Relaxed structures: MgI2O6

Biaxial strain was applied to MgI2O6 in the (0001) plane. Positive strain is tensile. Indices refer to the conventional cell of the ordered crystal (P3). The atoms and the rest of the lattice relaxed, so that the only stress is the imposed one.

MgI2O6 (P3), relaxed in PBE+D3(BJ) (VASP):
{"group": "P3", "cell": {"a": 5.587, "c": 4.706}, "sites": [["I", "1a", 0, 0, 0.4704], ["I", "1c", "2/3", "1/3", 0.9968], ["Mg", "1b", "1/3", "2/3", 0.427], ["O", "3d", 0.0734, 0.7568, 0.664], ["O", "3d", 0.4147, 0.0221, 0.1889]]}

MgI2O6 (P3), -1.6% biaxial strain in the (0001) plane, relaxed in PBE+D3(BJ) (VASP):
{"group": "P3", "cell": {"a": 5.498, "c": 4.806}, "sites": [["I", "1a", 0, 0, 0.4745], ["I", "1c", "2/3", "1/3", 0.9981], ["Mg", "1b", "1/3", "2/3", 0.4255], ["O", "3d", 0.0699, 0.7499, 0.6643], ["O", "3d", 0.4092, 0.0188, 0.1874]]}

MgI2O6 (P3), -0.8% biaxial strain in the (0001) plane, relaxed in PBE+D3(BJ) (VASP):
{"group": "P3", "cell": {"a": 5.543, "c": 4.756}, "sites": [["I", "1a", 0, 0, 0.4725], ["I", "1c", "2/3", "1/3", 0.9975], ["Mg", "1b", "1/3", "2/3", 0.4262], ["O", "3d", 0.0718, 0.7534, 0.6641], ["O", "3d", 0.412, 0.0204, 0.1882]]}

MgI2O6 (P3), +0.8% biaxial strain in the (0001) plane, relaxed in PBE+D3(BJ) (VASP):
{"group": "P3", "cell": {"a": 5.632, "c": 4.659}, "sites": [["I", "1a", 0, 0, 0.4686], ["I", "1c", "2/3", "1/3", 0.9963], ["Mg", "1b", "1/3", "2/3", 0.4277], ["O", "3d", 0.075, 0.7599, 0.6638], ["O", "3d", 0.4172, 0.0238, 0.1897]]}

MgI2O6 (P3), +1.6% biaxial strain in the (0001) plane, relaxed in PBE+D3(BJ) (VASP):
{"group": "P3", "cell": {"a": 5.677, "c": 4.615}, "sites": [["I", "1a", 0, 0, 0.4668], ["I", "1c", "2/3", "1/3", 0.996], ["Mg", "1b", "1/3", "2/3", 0.4284], ["O", "3d", 0.0764, 0.7629, 0.6634], ["O", "3d", 0.4196, 0.0255, 0.1905]]}

MgI2O6 (P3), +1.6% biaxial strain in the (0001) plane, other dimensions held, relaxed in PBE+D3(BJ) (VASP):
{"group": "P3", "cell": {"a": 5.677, "c": 4.706}, "sites": [["I", "1a", 0, 0, 0.4694], ["I", "1c", "2/3", "1/3", 0.0017], ["Mg", "1b", "1/3", "2/3", 0.4283], ["O", "3d", 0.078, 0.7635, 0.6606], ["O", "3d", 0.4197, 0.0245, 0.1906]]}
